Trigonal CsKLiP from first principles

The starting structure is a calculated one from the Alexandria database (agm005192621). Relaxed with PBEsol (ABINIT) in place of PBEsol (VASP), this cell has proportions that differ by 4%, so its geometry is uncertain.

How was it computed?
VASP relaxed the cell in HSE06, with PBE PAW potentials (Li_sv, P, K_sv, Cs_sv), a 520 eV cutoff, Gaussian smearing of 0.02 eV, 25% exact exchange screened at 0.2 1/Å, and energies, forces and stresses corrected to twice the k-points along each axis by r2SCAN's change. A copy was also relaxed with r2SCAN (VASP) and the machine-learned potential PET-OMat-S.

Computing times, on virtual CPUs of a shared Intel Xeon server
Method | k-points | One run
HSE06 (VASP) | 3×3×3 | 2.9 min on 1 CPU
r2SCAN (VASP) | 7×7×7 | 2.9 min on 1 CPU
r2SCAN+rVV10 (VASP) | 7×7×7 | 2.8 min on 1 CPU
SCAN+rVV10 (VASP) | 7×7×7 | 2.5 min on 1 CPU
N12-SX (VASP) | 4×4×4 | 84 s on 8 CPUs
PET-OMat-S | n/a | under 1 s on 1 CPU
One run is the wall time to compute the 4-atom cell from scratch, at fixed geometry with those k-points, plus any analysis of its bands, orbitals and charges, which differs between methods. Semilocal runs correct the energies, forces and stresses of HSE06 (VASP) for a coarse k-mesh, and a single run's time leaves them out.

The formation energy's elemental references include orthorhombic P. The HSE06 k-mesh is coarse, which can put its gap about 0.05 eV off.

What does the calculation predict?
Band gap (eV): HSE06 gives 0.28, r2SCAN gives 0.13
Formation energy (eV/atom): HSE06 gives −0.329, r2SCAN gives −0.414, PET-OMat-S gives −0.317
Volume per atom (Å³): HSE06 gives 37.97, r2SCAN gives 36.61, PET-OMat-S gives 38.52
Bulk modulus (GPa): PET-OMat-S gives 7

The HSE06 gap is so narrow that the bands may be crossed or inverted. In ABINIT, PBEsol gives a volume per atom of 38.02 Å³ (while in VASP it gives 36.59 Å³). r2SCAN+rVV10 in the program VASP disagrees on the volume per atom, giving 33.82 Å³.

What is known of its stability?
At 0 K, PBEsol in the program VASP finds no imaginary vibration at the zone centre.

Where are the atoms?
The crystal is trigonal (R3m). Its primitive cell in JSON:
{"lattice_angstrom": [[2.3563, 4.0813, 0.0], [-2.3563, 4.0813, 0.0], [0.0, -2.7209, 7.8962]], "species": ["Li", "P", "K", "Cs"], "fractional": [[0.5735, 0.5735, 0.7206], [0.2411, 0.2411, 0.7232], [0.8352, 0.8352, 0.5056], [0.0008, 0.0008, 0.0024]]}